Monoclinic CdBe2SeS2 from first principles

This crystal was modelled from MgBe2S3 (Cc) by replacing Mg by Cd, then replacing 33.3% of the S by Se in an ordered pattern.

Structure relaxed by HSE06 in the program VASP. Relaxed separately: r2SCAN (VASP) and the machine-learned potential PET-OMAD-S.

Computing times, on virtual CPUs of a shared Intel Xeon server
Method | k-points | One run
HSE06 (VASP) | 3×3×3 | 6 min on 8 CPUs
r2SCAN (VASP) | 5×5×5 | 3.5 min on 2 CPUs
MS2 (VASP) | 5×5×5 | 7.4 min on 1 CPU
MS0 (VASP) | 5×5×5 | 5.6 min on 1 CPU
PET-OMAD-S | n/a | under 1 s on 1 CPU
One run is the wall time to compute the 12-atom cell from scratch, at fixed geometry with those k-points, plus any analysis of its bands, orbitals and charges, which differs between methods. Semilocal runs correct the energies, forces and stresses of HSE06 (VASP) for a coarse k-mesh, and a single run's time leaves them out.

The formation energy's elemental references include the S8 molecule. The HSE06 k-mesh is coarse, which can put its gap about 0.05 eV off.

The crystal is monoclinic (Cc). Its primitive cell in POSCAR format:
CdBe2SeS2
1.0
3.2342 -5.641 0.0185
3.2342 5.641 0.0185
-1.9716 0 5.9911
Be Cd Se S
4 2 2 4
Direct
0.5741 0.4082 0.9892
0.4082 0.5741 0.4892
0.2638 0.7334 0.9867
0.7334 0.2638 0.4867
0.9181 0.1044 0.0152
0.1044 0.9181 0.5152
0.9556 0.7375 0.0872
0.7375 0.9556 0.5872
0.1279 0.574 0.6267
0.574 0.1279 0.1267
0.3393 0.4961 0.1314
0.4961 0.3393 0.6314

Property | HSE06 | r2SCAN | PET-OMAD-S
Band gap (eV) | 3.57 | 3.09 | n/a
Formation energy (eV/atom) | −0.904 | −0.945 | −0.822
Volume per atom (Å³) | 18.25 | 18.39 | 17.94
Bulk modulus (GPa) | n/a | n/a | 74
Harmonic-mean electron mass (m_e) | 0.411 | 0.431 | n/a
Harmonic-mean hole mass (m_e) | 0.88 | n/a | n/a

In HSE06 the gap is nearly direct.

At 0 K, PET-OMAD-S finds no imaginary vibration at the zone centre. Its HSE06 energy of mixing from CdBe2S3 and CdBe2Se3 in the Cc structure is +19 meV/atom.